Relaxed structures: Sn2Ge2S3Te

Sheets with different numbers of (001) layers were taken from layered Sn2Ge2S3Te, stacked as in the bulk. Indices refer to the conventional cell of the ordered crystal (Pm). Each sheet stands free in vacuum, and its atoms and in-plane lattice relaxed.

A sheet of Sn2Ge2S3Te (Pm), 1 layer, relaxed in rev-vdW-DF2 (VASP):
8
Lattice="4.6948 0 0 0 3.9434 0 0 0 21.2464" pbc="T T F"
Sn 0.322 1.972 6.671
Te 2.482 0 6.905
S 0.051 1.972 9.283
Ge 3.224 0 9.627
Sn 1.864 1.972 11.959
S 0.095 0 12.346
S 2.599 1.972 14.491
Ge 4.166 0 14.694

A sheet of Sn2Ge2S3Te (Pm), 2 layers, relaxed in rev-vdW-DF2 (VASP):
16
Lattice="4.6793 0 0 0 3.9405 0 0 0 32.1221" pbc="T T F"
Sn 0.312 1.97 6.683
Te 2.472 0 6.917
S 0.05 1.97 9.302
Ge 3.206 0 9.647
Sn 1.815 1.97 11.962
S 0.066 0 12.378
S 2.538 1.97 14.519
Ge 4.082 0 14.763
Sn 0.542 1.97 17.389
Te 2.648 0 17.843
S 0.247 1.97 20.076
Ge 3.45 0 20.541
Sn 2.066 1.97 22.817
S 0.293 0 23.206
S 2.794 1.97 25.357
Ge 4.36 0 25.559
